Relaxed structures: FePd

In FePd, every Fe atom was replaced by Co or Zn. Each began in the structure of FePd, and the atoms and the lattice relaxed within its symmetry.

FePd (P4/mmm), spin-polarized, relaxed in WC (SIESTA):
{"group": "P4/mmm", "cell": {"a": 2.673, "c": 3.733}, "sites": [["Fe", "1a", 0, 0, 0], ["Pd", "1d", 0.5, 0.5, 0.5]]}

CoPd (P4/mmm), spin-polarized, unstable to distortion according to a learned potential, relaxed in WC (SIESTA):
{"group": "P4/mmm", "cell": {"a": 2.626, "c": 3.702}, "sites": [["Co", "1a", 0, 0, 0], ["Pd", "1d", 0.5, 0.5, 0.5]]}

ZnPd (P4/mmm), relaxed in WC (SIESTA):
{"group": "P4/mmm", "cell": {"a": 2.83, "c": 3.431}, "sites": [["Pd", "1d", 0.5, 0.5, 0.5], ["Zn", "1a", 0, 0, 0]]}

ZnPd (P4/mmm), held on the lattice of FePd, relaxed in LDA (VASP):
{"group": "P4/mmm", "cell": {"a": 2.631, "c": 3.683}, "sites": [["Pd", "1d", 0.5, 0.5, 0.5], ["Zn", "1a", 0, 0, 0]]}

ZnPd (P4/mmm), held on the lattice of FePd, relaxed in WC (SIESTA):
{"group": "P4/mmm", "cell": {"a": 2.672, "c": 3.734}, "sites": [["Pd", "1d", 0.5, 0.5, 0.5], ["Zn", "1a", 0, 0, 0]]}
